Relaxed structures: Hg2Zn2STe3

In Hg2Zn2STe3, one Zn atom in 8 (next to 4 Te) was replaced by Al, Cd or Sb. All runs used one cell of 32 atoms, in which the atoms and the lattice relaxed.

Hg2Zn2STe3 (Cm), relaxed in r2SCAN:
{"group": "Cm", "cell": {"a": 16.193, "b": 4.37, "c": 7.528, "beta": 117.64}, "sites": [["Hg", "2a", 0.2394, 0, 0.5595], ["Hg", "2a", 0.2566, 0.5, 0.1054], ["S", "2a", 0.1781, 0.5, 0.3413], ["Te", "2a", 0.1777, 0, 0.8506], ["Te", "2a", 0.4373, 0, 0.7714], ["Te", "2a", 0.4511, 0.5, 0.2807], ["Zn", "2a", 0.0145, 0.5, 0.1758], ["Zn", "2a", 0.4953, 0.5, 0.6652]]}

Hg2Zn2STe3 (Cm), relaxed in PBEsol:
{"group": "Cm", "cell": {"a": 16.045, "b": 4.329, "c": 7.478, "beta": 117.69}, "sites": [["Hg", "2a", 0.2388, 0, 0.5576], ["Hg", "2a", 0.2561, 0.5, 0.1058], ["S", "2a", 0.179, 0.5, 0.342], ["Te", "2a", 0.1781, 0, 0.8503], ["Te", "2a", 0.4371, 0, 0.772], ["Te", "2a", 0.4512, 0.5, 0.2813], ["Zn", "2a", 0.0144, 0.5, 0.1754], ["Zn", "2a", 0.4953, 0.5, 0.6656]]}

Al substituting for Zn (next to 4 Te) in Hg2Zn2STe3 (Cm), 1 in 8, relaxed in r2SCAN:
32
Lattice="-3.49 -4.3959 6.7159 3.49 -4.3959 -6.7159 12.7064 4.3959 6.7345" pbc="T T T"
Hg 5.514 -4.396 -3.063
Al 1.158 -4.396 -2.184
Zn 9.235 -2.2 -2.204
Te 3.478 -4.396 -1.011
Hg 11.783 0 0.701
Hg 3.742 -6.621 0.753
Hg 3.742 -2.17 0.753
Zn -0.381 -6.544 1.23
Zn 7.683 -4.396 1.175
Zn -0.381 -2.248 1.23
Zn 7.656 0 1.17
Te 6.297 -2.206 1.908
Te 14.38 0 1.928
S 1.669 -6.574 2.311
S 1.669 -2.217 2.311
S 9.736 0 2.276
Hg 9.96 -2.201 3.63
Hg 9.96 2.201 3.63
Hg 1.999 -4.396 3.743
Zn -2.322 -4.396 4.52
Zn 5.745 -2.196 4.512
Te 4.43 -4.396 5.213
Te 12.48 -2.183 5.227
Te 4.417 0 5.207
Te 12.48 2.183 5.227
Te -0.026 -4.396 5.727
Te 8.078 -2.198 5.718
Te 8.078 2.198 5.718
Hg 8.362 0 7.41
Te 2.807 -2.19 8.624
Te 10.889 0 8.654
S 6.28 0 8.976

Al substituting for Zn (next to 4 Te) in Hg2Zn2STe3 (Cm), 1 in 8, relaxed in PBEsol:
32
Lattice="-3.4624 -4.3656 6.6627 3.4624 -4.3656 -6.6627 12.5577 4.3656 6.6561" pbc="T T T"
Hg 5.435 -4.366 -3.048
Al 1.14 -4.366 -2.171
Zn 9.127 -2.184 -2.199
Te 3.457 -4.366 -0.996
Hg 3.701 -6.577 0.734
Hg 3.701 -2.154 0.734
Hg 11.658 0 0.674
Zn 7.577 0 1.149
Zn -0.376 -6.501 1.213
Zn 7.603 -4.366 1.153
Zn -0.376 -2.231 1.213
Te 6.236 -2.19 1.884
Te 14.233 0 1.873
S 1.667 -6.531 2.296
S 1.667 -2.2 2.296
S 9.651 0 2.253
Hg 9.837 -2.183 3.583
Hg 9.837 2.183 3.583
Hg 1.954 -4.366 3.693
Zn -2.316 -4.366 4.48
Zn 5.665 -2.181 4.464
Te 4.364 -4.366 5.159
Te 12.318 -2.179 5.159
Te 4.351 0 5.154
Te 12.318 2.179 5.159
Te -0.031 -4.366 5.676
Te 7.983 -2.181 5.661
Te 7.983 2.181 5.661
Hg 8.251 0 7.336
Te 2.773 -2.176 8.547
Te 10.764 0 8.558
S 6.216 0 8.909

Cd substituting for Zn (next to 4 Te) in Hg2Zn2STe3 (Cm), 1 in 8, relaxed in r2SCAN:
32
Lattice="-3.5136 -4.3958 6.6998 3.5136 -4.3958 -6.6998 12.7372 4.3958 6.69" pbc="T T T"
Hg 5.451 -4.396 -2.982
Zn 9.225 -2.202 -2.249
Te 3.545 -4.396 -0.929
Hg 3.809 -6.628 0.726
Hg 3.809 -2.164 0.726
Hg 11.916 0 0.658
Zn -0.374 -6.599 1.181
Zn 7.726 -4.396 1.153
Zn -0.374 -2.193 1.181
Zn 7.763 0 1.181
Te 14.488 0 1.772
Te 6.363 -2.188 1.885
S 1.7 -6.589 2.287
S 1.7 -2.202 2.287
S 9.841 0 2.281
Hg 9.996 -2.215 3.717
Hg 9.996 2.215 3.717
Hg 1.937 -4.396 3.76
Zn 5.711 -2.194 4.451
Cd 13.818 0 4.472
Te 4.409 -4.396 5.166
Te 12.437 -2.3 5.186
Te 4.405 0 5.152
Te 12.437 2.3 5.186
Te -0.101 -4.396 5.693
Te 8.014 -2.182 5.699
Te 8.014 2.182 5.699
Hg 8.432 0 7.411
Te 2.849 -2.208 8.585
Te 10.974 0 8.578
S 6.294 0 8.953
Zn 10.324 0 11.145

Cd substituting for Zn (next to 4 Te) in Hg2Zn2STe3 (Cm), 1 in 8, relaxed in PBEsol:
32
Lattice="-3.4885 -4.3539 6.6553 3.4885 -4.3539 -6.6553 12.6122 4.3539 6.6278" pbc="T T T"
Hg 5.402 -4.354 -2.977
Zn 9.14 -2.179 -2.238
Te 3.519 -4.354 -0.933
Hg 11.795 0 0.644
Hg 3.766 -6.562 0.718
Hg 3.766 -2.145 0.718
Zn 7.651 -4.354 1.134
Zn -0.373 -6.533 1.173
Zn -0.373 -2.175 1.173
Zn 7.688 0 1.161
Te 14.351 0 1.748
Te 6.302 -2.167 1.87
S 1.694 -6.526 2.272
S 1.694 -2.182 2.272
S 9.759 0 2.257
Hg 1.911 -4.354 3.716
Hg 9.898 -2.191 3.666
Hg 9.898 2.191 3.666
Zn 5.652 -2.175 4.417
Cd 13.684 0 4.426
Te 4.356 -4.354 5.129
Te 12.311 -2.278 5.139
Te 4.353 0 5.114
Te 12.311 2.278 5.139
Te 7.943 -2.161 5.646
Te 7.943 2.161 5.646
Te -0.096 -4.354 5.65
Hg 8.333 0 7.352
Te 2.813 -2.187 8.525
Te 10.861 0 8.508
S 6.236 0 8.887
Zn 10.218 0 11.056

Sb substituting for Zn (next to 4 Te) in Hg2Zn2STe3 (Cm), 1 in 8, relaxed in r2SCAN:
32
Lattice="-3.5372 -4.4752 6.7547 3.5372 -4.4752 -6.7547 12.6834 4.4752 6.6716" pbc="T T T"
Hg 5.543 -4.475 -3.175
Zn 9.25 -2.247 -2.282
Te 3.602 -4.475 -1.011
Hg 11.775 0 0.571
Hg 3.753 -6.739 0.726
Hg 3.753 -2.211 0.726
Zn 7.68 -4.475 1.106
Zn 7.713 0 1.145
Zn -0.354 -6.677 1.241
Zn -0.354 -2.273 1.241
Te 14.466 0 1.645
Te 6.333 -2.239 1.867
S 1.699 -6.671 2.322
S 1.699 -2.279 2.322
S 9.798 0 2.272
Hg 9.87 -2.273 3.573
Hg 9.87 2.273 3.573
Hg 1.984 -4.475 3.771
Zn -2.311 -4.475 4.536
Zn 5.713 -2.228 4.472
Sb 13.671 0 4.469
Te 4.443 -4.475 5.199
Te 4.399 0 5.165
Te 12.305 -2.538 5.25
Te 12.305 2.538 5.25
Te 8.03 -2.209 5.712
Te 8.03 2.209 5.712
Te -0.029 -4.475 5.766
Hg 8.359 0 7.413
Te 2.796 -2.236 8.622
Te 10.915 0 8.602
S 6.23 0 8.948

Sb substituting for Zn (next to 4 Te) in Hg2Zn2STe3 (Cm), 1 in 8, relaxed in PBEsol:
32
Lattice="-3.5088 -4.426 6.7189 3.5088 -4.426 -6.7189 12.5323 4.426 6.6105" pbc="T T T"
Hg 5.439 -4.426 -3.129
Zn 9.137 -2.226 -2.283
Te 3.521 -4.426 -1.009
Hg 11.646 0 0.539
Hg 3.709 -6.66 0.708
Hg 3.709 -2.192 0.708
Zn 7.597 -4.426 1.094
Zn 7.628 0 1.131
Zn -0.337 -6.59 1.244
Zn -0.337 -2.262 1.244
Te 14.322 0 1.552
Te 6.264 -2.216 1.854
S 9.712 0 2.244
S 1.704 -6.602 2.32
S 1.704 -2.25 2.32
Hg 9.768 -2.241 3.541
Hg 9.768 2.241 3.541
Hg 1.956 -4.426 3.739
Zn 5.628 -2.2 4.436
Sb 13.469 0 4.359
Zn -2.283 -4.426 4.502
Te 4.32 0 5.138
Te 4.382 -4.426 5.172
Te 12.153 -2.515 5.209
Te 12.153 2.515 5.209
Te -0.022 -4.426 5.728
Te 7.936 -2.181 5.653
Te 7.936 2.181 5.653
Hg 8.236 0 7.349
Te 10.776 0 8.53
Te 2.755 -2.21 8.573
S 6.166 0 8.898
